Computed properties of CoPdGeSi (P21)

This crystal was derived from CoNiGeSi (P21; itself made from CoSi by substitution) by replacing Ni by Pd.

How was it computed?
We optimised the atoms and lattice with plane-wave PBE, keeping the symmetry. For comparison we relaxed it with the machine-learned potential PET-OMat-S.

Computing times, on virtual CPUs of a shared Intel Xeon (Granite Rapids) server
Method | k-points | One run
PBE | 8×8×8 | 3.5 min on 2 CPUs
PET-OMat-S | n/a | under 1 s on 1 CPU
One run is the wall time to compute the 8-atom cell from scratch, at fixed geometry with those k-points, plus any analysis of its bands, orbitals and charges, which differs between methods.

The density of states is a broadened average over interpolated bands, and can be 20% or more from the value at the Fermi level itself. The properties listed below are for a state with no moment on Co.

Where are the atoms?
The crystal is monoclinic, P21 (No. 4), with a = 4.618 Å, b = 4.582 Å, c = 5.253 Å, β = 93.1°. Its sites are Si 2a (0.395, 0.659, 0.215); Co 2a (0.382, 0.135, 0.376); Pd 2a (0.143, 0.366, 0.892); Ge 2a (0.893, 0.340, 0.346).

What is known of its stability?
At 0 K, PET-OMat-S finds no imaginary vibration in a supercell of 64 atoms.

What does the calculation predict?
Property | PBE | PET-OMat-S
Formation energy (eV/atom) | −0.280 | −0.296
Volume per atom (Å³) | 13.88 | 13.82
Bulk modulus (GPa) | n/a | 128
Density of states at E_F (states/eV per atom) | 0.43 | n/a

It has no band gap in PBE.